Relaxed structures: GeSiO4

In GeSiO4, every Si atom was replaced by Sn or Hf. Each began in the structure of GeSiO4, and the atoms and the lattice relaxed within its symmetry.

GeSiO4 (P-6m2), unstable to distortion according to a learned potential, relaxed in PW91 (SIESTA):
{"group": "P-6m2", "cell": {"a": 5.506, "c": 8.989}, "sites": [["Ge", "2h", "1/3", "2/3", 0.1942], ["O", "1c", "1/3", "2/3", 0], ["O", "1f", "2/3", "1/3", 0.5], ["O", "6n", 0.5054, 0.0108, 0.2593], ["Si", "2i", "2/3", "1/3", 0.3188]]}

GeSnO4 (P-6m2), unstable to distortion according to a learned potential, relaxed in r2SCAN (our DFT code):
{"group": "P-6m2", "cell": {"a": 5.921, "c": 9.661}, "sites": [["Ge", "2h", "1/3", "2/3", 0.1779], ["O", "1c", "1/3", "2/3", 0], ["O", "1f", "2/3", "1/3", 0.5], ["O", "6n", 0.0171, 0.5085, 0.2368], ["Sn", "2i", "2/3", "1/3", 0.3026]]}

GeSnO4 (P-6m2), unstable to distortion according to a learned potential, relaxed in PBEsol (our DFT code):
{"group": "P-6m2", "cell": {"a": 5.936, "c": 9.69}, "sites": [["Ge", "2h", "1/3", "2/3", 0.178], ["O", "1c", "1/3", "2/3", 0], ["O", "1f", "2/3", "1/3", 0.5], ["O", "6n", 0.0166, 0.5083, 0.237], ["Sn", "2i", "2/3", "1/3", 0.3029]]}

GeSnO4 (P-6m2), unstable to distortion according to a learned potential, relaxed in PW91 (SIESTA):
{"group": "P-6m2", "cell": {"a": 6.049, "c": 9.869}, "sites": [["Ge", "2h", "1/3", "2/3", 0.1779], ["O", "1c", "1/3", "2/3", 0], ["O", "1f", "2/3", "1/3", 0.5], ["O", "6n", 0.0172, 0.5086, 0.2362], ["Sn", "2i", "2/3", "1/3", 0.3026]]}

GeHfO4 (P-6m2), unstable to distortion according to a learned potential, relaxed in r2SCAN (our DFT code):
{"group": "P-6m2", "cell": {"a": 5.994, "c": 9.701}, "sites": [["Ge", "2h", "1/3", "2/3", 0.1775], ["Hf", "2i", "2/3", "1/3", 0.3004], ["O", "1c", "1/3", "2/3", 0], ["O", "1f", "2/3", "1/3", 0.5], ["O", "6n", 0.0188, 0.5094, 0.2366]]}

GeHfO4 (P-6m2), unstable to distortion according to a learned potential, relaxed in PBEsol (our DFT code):
{"group": "P-6m2", "cell": {"a": 6.0, "c": 9.712}, "sites": [["Ge", "2h", "1/3", "2/3", 0.178], ["Hf", "2i", "2/3", "1/3", 0.3009], ["O", "1c", "1/3", "2/3", 0], ["O", "1f", "2/3", "1/3", 0.5], ["O", "6n", 0.0178, 0.5089, 0.2374]]}

GeHfO4 (P-6m2), unstable to distortion according to a learned potential, relaxed in PW91 (SIESTA):
{"group": "P-6m2", "cell": {"a": 6.065, "c": 9.808}, "sites": [["Ge", "2h", "1/3", "2/3", 0.1794], ["Hf", "2i", "2/3", "1/3", 0.3016], ["O", "1c", "1/3", "2/3", 0], ["O", "1f", "2/3", "1/3", 0.5], ["O", "6n", 0.0167, 0.5083, 0.239]]}
